Crystal record: MgNiP (F-43m)

MgNiP was derived from MgNiSb (F-43m) by replacing Sb by P.

How was it computed?
PBEsol: plane-wave DFT (VASP), gave the structure
LDA: plane-wave DFT (GPAW), relaxed for itself

Computing times, on virtual CPUs of a shared Intel Xeon server
Method | k-points | One run
PBEsol (VASP) | 12×12×12 | not given
LDA (GPAW) | 12×12×12 | 38 s on 2 CPUs
r2SCAN (VASP) | 12×12×12 | not given
One run is the wall time to compute the 3-atom cell from scratch, at fixed geometry with those k-points, plus any analysis of its bands, orbitals and charges, which differs between methods.

The properties listed below are for a state with no moment on Ni. The formation energy's elemental references include orthorhombic P. The thermal expansion is from quasi-harmonic theory to first order, for the perfect crystal. Against 85 measured crystals, PBEsol's mean coefficient was typically 8% off in insulators and 12% in metals, mostly too low, and one time in ten a quarter off or more. The phonons were computed in supercells, with k-meshes of their own and a smearing of 0.3 eV. The heat capacity is that of harmonic phonons and any free electrons at the static lattice, with the work of expansion. Against 97 measured crystals, PBEsol's heat capacity was typically 1.5% off, and one time in ten 5% or more.

Where are the atoms?
data_MgNiP
_symmetry_space_group_name_H-M 'F-43m'
_symmetry_Int_Tables_number 216
_cell_length_a 5.548
_cell_length_b 5.548
_cell_length_c 5.548
_cell_angle_alpha 90
_cell_angle_beta 90
_cell_angle_gamma 90
loop_
_atom_site_label
_atom_site_fract_x
_atom_site_fract_y
_atom_site_fract_z
Mg1 0 0 0.5
Ni1 0.25 0.25 0.25
P1 0 0 0

What is known of its stability?
At 0 K, PBEsol finds no imaginary vibration at the zone centre.

What does the calculation predict?
Method | Formation energy (eV/atom) | Volume per atom (Å³) | Mean linear thermal expansion coefficient at 300 K (10⁻⁶/K) | Heat capacity at constant pressure at 300 K (J/(K·mol of atoms))
PBEsol | −0.472 | 14.23 | 16.4 | 23.4
LDA | −0.521 | 13.80 | n/a | n/a

It has no band gap in PBEsol, and the states at the Fermi level are mainly Ni d and P p.